Relaxed structures: VSi2

In VSi2, one V atom in 9 was replaced by Zr, Pb or Bi. All runs used one cell of 27 atoms, in which the atoms and the lattice relaxed.

VSi2 (P3212), relaxed in r2SCAN:
{"group": "P3_212", "cell": {"a": 4.53, "c": 6.325}, "sites": [["Si", "3b", 0.1626, 0.3253, "5/6"], ["Si", "3b", 0.3251, 0.1625, 0.5], ["V", "3b", 0.5001, 0.0001, "5/6"]]}

VSi2 (P3212), relaxed in PBEsol:
{"group": "P3_212", "cell": {"a": 4.523, "c": 6.321}, "sites": [["Si", "3a", 0.1632, 0.3264, "1/3"], ["Si", "3a", 0.3263, 0.1631, 0], ["V", "3a", 0.5, 0.0001, "1/3"]]}

VSi2 (P3212), relaxed in HSE06:
{"group": "P3_212", "cell": {"a": 4.521, "c": 6.29}, "sites": [["Si", "3b", 0.1626, 0.3251, "5/6"], ["Si", "3b", 0.325, 0.1625, 0.5], ["V", "3b", 0.5001, 0.0001, "5/6"]]}

VSi2 (P3212), relaxed in HSE03+SOC:
{"group": "P3_212", "cell": {"a": 4.525, "c": 6.297}, "sites": [["Si", "3a", 0.1627, 0.3253, "1/3"], ["Si", "3a", 0.3252, 0.1626, 0], ["V", "3a", 0.5001, 0.0001, "1/3"]]}

Zr substituting for V in VSi2 (P3212), 1 in 9, relaxed in r2SCAN:
27
Lattice="4.5944 0 6.3888 -2.2999 3.9677 6.3908 -2.2999 -3.9677 6.3908" pbc="T T T"
Si -1.122 -0.634 4.263
Si 1.127 0.656 4.269
V -1.137 1.991 4.275
Si -0.002 -1.232 6.39
V 2.297 -0.001 6.395
Si -0.002 1.225 6.39
V -1.132 -2.001 8.502
Si 1.119 -0.634 8.518
Si -1.131 0.656 8.511
Si 3.456 0.657 8.529
V 1.134 1.991 8.505
Si -1.225 3.293 8.607
V 1.153 -1.969 10.636
Si -1.079 -0.674 10.564
Si -3.522 0.667 10.575
Si 1.135 0.657 10.641
V -1.172 1.967 10.669
Si 1.153 3.3 10.657
Si 2.23 -2.662 12.772
Si 0.06 -1.309 12.775
Zr -2.302 -0.006 12.781
V 2.294 -0.001 12.774
Si 0.061 1.306 12.788
Si 2.231 2.659 12.785
Si 1.138 -0.667 14.903
V 1.138 1.998 14.924
Si -1.081 0.667 14.987

Zr substituting for V in VSi2 (P3212), 1 in 9, relaxed in PBEsol:
27
Lattice="4.5821 0 6.38 -2.2934 3.9591 6.3817 -2.2934 -3.9591 6.3817" pbc="T T T"
Si -1.124 -0.635 4.257
Si 1.129 0.656 4.264
V -1.136 1.986 4.267
Si -0.002 -1.237 6.381
V 2.291 0 6.386
Si -0.002 1.231 6.381
V -1.13 -1.996 8.491
Si 1.121 -0.635 8.505
Si -1.132 0.656 8.499
Si 3.445 0.655 8.515
V 1.133 1.986 8.495
Si -1.212 3.286 8.591
V 1.149 -1.966 10.622
Si -1.085 -0.673 10.553
Si -3.503 0.667 10.563
Si 1.134 0.655 10.628
Si 1.148 3.294 10.644
V -1.167 1.963 10.653
Si 2.231 -2.65 12.754
Si 0.053 -1.311 12.756
Zr -2.295 -0.005 12.763
V 2.288 0 12.756
Si 0.055 1.309 12.77
Si 2.232 2.648 12.768
Si 1.138 -0.665 14.88
V 1.136 1.993 14.902
Si -1.087 0.667 14.962

Zr substituting for V in VSi2 (P3212), 1 in 9, relaxed in HSE06:
27
Lattice="4.5811 0 6.3557 -2.2956 3.9578 6.3593 -2.2956 -3.9578 6.3593" pbc="T T T"
Si -1.122 -0.632 4.242
Si 1.126 0.66 4.248
V -1.13 1.988 4.26
Si -0.003 -1.234 6.358
V 2.292 -0.003 6.363
Si -0.003 1.22 6.358
V -1.127 -1.998 8.458
Si 1.115 -0.632 8.474
Si -1.133 0.66 8.469
Si 3.446 0.659 8.487
V 1.123 1.988 8.457
Si -1.222 3.283 8.568
Si -1.08 -0.675 10.507
Si -3.508 0.671 10.52
V 1.151 -1.96 10.581
Si 1.128 0.659 10.584
V -1.175 1.96 10.618
Si 1.149 3.287 10.601
Si 2.221 -2.658 12.705
Si 0.057 -1.306 12.71
Zr -2.299 -0.011 12.717
V 2.283 -0.003 12.709
Si 0.058 1.3 12.726
Si 2.222 2.652 12.722
Si 1.13 -0.67 14.83
V 1.128 1.998 14.85
Si -1.09 0.671 14.915

Zr substituting for V in VSi2 (P3212), 1 in 9, relaxed in HSE03+SOC:
27
Lattice="4.5857 0 6.3636 -2.2971 3.9613 6.3666 -2.2971 -3.9613 6.3666" pbc="T T T"
Si -1.123 -0.634 4.247
Si 1.128 0.66 4.253
V -1.132 1.989 4.263
Si -0.003 -1.234 6.366
V 2.294 -0.003 6.37
Si -0.003 1.223 6.366
V -1.128 -1.999 8.468
Si 1.118 -0.634 8.484
Si -1.133 0.66 8.479
Si 3.45 0.659 8.497
V 1.126 1.989 8.468
Si -1.222 3.286 8.577
Si -1.081 -0.676 10.52
Si -3.511 0.671 10.533
V 1.152 -1.963 10.594
Si 1.13 0.659 10.598
V -1.175 1.962 10.63
Si 1.15 3.291 10.614
Si 2.225 -2.659 12.72
Si 0.057 -1.308 12.724
Zr -2.3 -0.009 12.732
V 2.286 -0.003 12.725
Si 0.058 1.302 12.741
Si 2.226 2.654 12.737
Si 1.133 -0.67 14.847
Si -1.088 0.671 14.932
V 1.131 1.998 14.867

Pb substituting for V in VSi2 (P3212), 1 in 9, relaxed in r2SCAN:
27
Lattice="4.5587 0 6.513 -2.2715 4.0203 6.5073 -2.2715 -4.0203 6.5073" pbc="T T T"
Si -1.112 -0.661 4.341
V -1.11 2.002 4.311
Si 1.133 0.719 4.38
Si 0.005 -1.161 6.509
V 2.314 -0.002 6.517
Si 0.005 1.172 6.509
V -1.081 -2.059 8.642
Si -1.123 0.719 8.638
Si 1.123 -0.661 8.678
Si 3.466 0.65 8.695
V 1.121 2.002 8.708
Si -1.175 3.319 8.908
Si -1.086 -0.701 10.618
Si -3.482 0.71 10.642
Si 1.103 0.65 10.837
V 1.147 -1.967 10.894
V -1.18 1.961 10.884
Si 1.167 3.308 10.884
Si 2.17 -2.598 13.049
Pb -2.266 0.021 13.017
V 2.255 -0.002 13.014
Si 0.128 1.422 12.989
Si 2.2 2.594 12.976
Si 0.098 -1.427 13.063
V 1.151 2.053 15.145
Si 1.131 -0.712 15.154
Si -1.05 0.71 15.391

Pb substituting for V in VSi2 (P3212), 1 in 9, relaxed in PBEsol:
27
Lattice="4.5495 0 6.4988 -2.268 4.0146 6.4939 -2.268 -4.0146 6.4939" pbc="T T T"
Si -1.114 -0.661 4.332
V -1.112 1.997 4.303
Si 1.133 0.715 4.369
Si 0.004 -1.166 6.495
V 2.308 -0.001 6.503
Si 0.004 1.177 6.495
V -1.083 -2.053 8.626
Si -1.124 0.715 8.622
Si 1.123 -0.661 8.659
Si 3.454 0.65 8.676
V 1.121 1.997 8.688
Si -1.173 3.314 8.88
Si -1.086 -0.701 10.605
Si -3.476 0.71 10.628
Si 1.105 0.65 10.814
V 1.142 -1.965 10.868
V -1.176 1.962 10.859
Si 1.159 3.304 10.859
Si 2.17 -2.597 13.015
Si 0.093 -1.421 13.029
Pb -2.264 0.019 12.989
V 2.251 -0.001 12.986
Si 0.121 1.418 12.969
Si 2.198 2.594 12.955
Si 1.132 -0.711 15.124
V 1.148 2.05 15.115
Si -1.051 0.71 15.35

Pb substituting for V in VSi2 (P3212), 1 in 9, relaxed in HSE06:
27
Lattice="4.5453 0 6.4786 -2.2608 4.0111 6.4702 -2.2608 -4.0111 6.4702" pbc="T T T"
Si -1.11 -0.66 4.317
V -1.096 1.998 4.284
Si 1.13 0.715 4.35
Si 0.008 -1.157 6.473
V 2.31 0 6.479
Si 0.008 1.176 6.473
V -1.063 -2.06 8.59
Si 1.125 -0.66 8.629
Si 3.461 0.645 8.649
Si -1.114 0.715 8.596
V 1.111 1.998 8.662
Si -1.154 3.296 8.856
Si -1.091 -0.715 10.56
Si -3.459 0.718 10.58
V 1.148 -1.961 10.84
Si 1.1 0.645 10.776
V -1.182 1.951 10.826
Si 1.167 3.294 10.82
Pb -2.253 0.034 12.943
V 2.251 0 12.945
Si 0.132 1.419 12.919
Si 2.205 2.597 12.908
Si 2.169 -2.592 12.975
Si 0.095 -1.414 12.986
Si 1.133 -0.717 15.075
V 1.152 2.05 15.055
Si -1.047 0.718 15.306

Pb substituting for V in VSi2 (P3212), 1 in 9, relaxed in HSE03+SOC:
27
Lattice="4.5505 0 6.4861 -2.2625 4.0134 6.4771 -2.2625 -4.0134 6.4771" pbc="T T T"
Si -1.111 -0.662 4.321
V -1.097 1.999 4.289
Si 1.132 0.716 4.356
Si 0.008 -1.153 6.48
V 2.313 -0.001 6.487
Si 0.008 1.182 6.48
V -1.065 -2.063 8.598
Si 1.128 -0.662 8.639
Si -1.115 0.716 8.604
Si 3.464 0.645 8.658
V 1.114 1.999 8.671
Si -1.157 3.299 8.864
Si -1.089 -0.714 10.573
Si -3.464 0.715 10.592
Si 1.103 0.645 10.788
V -1.181 1.95 10.839
Si 1.169 3.295 10.834
V 1.149 -1.963 10.85
Si 0.136 1.42 12.934
Si 2.211 2.599 12.924
Si 2.169 -2.594 12.989
Si 0.094 -1.414 13
Pb -2.254 0.043 12.957
V 2.255 -0.001 12.959
Si 1.136 -0.718 15.09
V 1.156 2.05 15.073
Si -1.044 0.715 15.322

Bi substituting for V in VSi2 (P3212), 1 in 9, relaxed in r2SCAN:
27
Lattice="4.5755 0 6.5169 -2.2696 4.0397 6.5039 -2.2696 -4.0397 6.5039" pbc="T T T"
Si -1.115 -0.663 4.338
V -1.104 2.004 4.303
Si 1.142 0.709 4.379
Si 0.012 -1.131 6.508
V 2.334 -0.006 6.522
Si 0.012 1.208 6.508
V -1.072 -2.068 8.634
Si -1.118 0.709 8.638
Si 1.139 -0.663 8.679
Si 3.488 0.646 8.701
V 1.128 2.004 8.714
Si -1.165 3.315 8.906
Si -1.081 -0.724 10.615
Si -3.493 0.708 10.628
Si 1.112 0.646 10.832
V 1.154 -1.979 10.885
V -1.173 1.971 10.887
Si 1.181 3.313 10.889
V 2.266 -0.006 13.012
Bi -2.258 0.089 13.012
Si 0.164 1.454 12.983
Si 2.235 2.583 12.973
Si 2.166 -2.585 13.054
Si 0.095 -1.456 13.064
Si 1.149 -0.727 15.148
V 1.176 2.06 15.153
Si -1.022 0.708 15.397

Bi substituting for V in VSi2 (P3212), 1 in 9, relaxed in PBEsol:
27
Lattice="4.568 0 6.499 -2.2694 4.0293 6.4886 -2.2694 -4.0293 6.4886" pbc="T T T"
Si -1.117 -0.659 4.329
V -1.108 2.002 4.3
Si 1.144 0.711 4.367
Si 0.01 -1.152 6.492
V 2.325 -0.004 6.504
Si 0.01 1.196 6.492
V -1.078 -2.061 8.615
Si -1.125 0.711 8.617
Si 1.137 -0.659 8.655
Si 3.472 0.651 8.677
V 1.127 2.002 8.684
Si -1.174 3.313 8.878
Si -1.076 -0.716 10.594
Si -3.492 0.712 10.616
Si 1.115 0.651 10.806
V 1.15 -1.972 10.853
V -1.172 1.968 10.858
Si 1.168 3.308 10.855
Si 2.216 2.584 12.947
Si 2.173 -2.589 13.009
Si 0.102 -1.445 13.025
V 2.263 -0.004 12.979
Bi -2.26 0.051 12.981
Si 0.145 1.44 12.962
Si 1.15 -0.721 15.117
V 1.168 2.057 15.119
Si -1.027 0.712 15.345

Bi substituting for V in VSi2 (P3212), 1 in 9, relaxed in HSE06:
27
Lattice="4.5692 0 6.4857 -2.2497 4.0327 6.461 -2.2497 -4.0327 6.461" pbc="T T T"
Si -1.111 -0.67 4.31
Si 1.14 0.692 4.345
V -1.084 1.993 4.266
Si 0.023 -1.09 6.469
V 2.341 -0.009 6.486
Si 0.023 1.251 6.469
V -1.044 -2.072 8.574
Si 1.157 -0.67 8.629
Si -1.094 0.692 8.593
Si 3.498 0.631 8.657
V 1.131 1.993 8.672
Si -1.12 3.281 8.838
Si -1.083 -0.752 10.562
Si -3.46 0.702 10.553
V 1.163 -1.98 10.823
Si 1.118 0.631 10.767
V -1.159 1.961 10.826
Si 1.196 3.29 10.83
V 2.275 -0.009 12.938
Bi -2.226 0.186 12.93
Si 0.206 1.46 12.907
Si 2.281 2.591 12.905
Si 2.16 -2.572 12.978
Si 0.085 -1.442 12.98
Si 1.17 -0.743 15.055
V 1.203 2.052 15.062
Si -0.993 0.702 15.307

Bi substituting for V in VSi2 (P3212), 1 in 9, relaxed in HSE03+SOC:
27
Lattice="4.5757 0 6.4969 -2.2462 4.0385 6.4674 -2.2462 -4.0385 6.4674" pbc="T T T"
Si -1.111 -0.681 4.313
Si 1.139 0.683 4.349
V -1.084 1.989 4.264
Si 0.028 -1.053 6.477
V 2.346 -0.012 6.498
Si 0.028 1.289 6.477
V -1.043 -2.076 8.583
Si 1.166 -0.681 8.642
Si -1.084 0.683 8.605
Si 3.506 0.622 8.673
V 1.14 1.989 8.69
Si -1.105 3.276 8.838
Si -1.086 -0.763 10.584
Si -3.459 0.684 10.558
V 1.168 -1.991 10.837
Si 1.125 0.622 10.778
V -1.148 1.963 10.839
Si 1.203 3.284 10.852
Bi -2.218 0.263 12.945
Si 0.237 1.464 12.919
Si 2.314 2.605 12.928
Si 2.148 -2.574 12.999
Si 0.071 -1.434 12.991
V 2.285 -0.012 12.954
Si 1.182 -0.755 15.067
V 1.217 2.048 15.082
Si -0.978 0.684 15.332
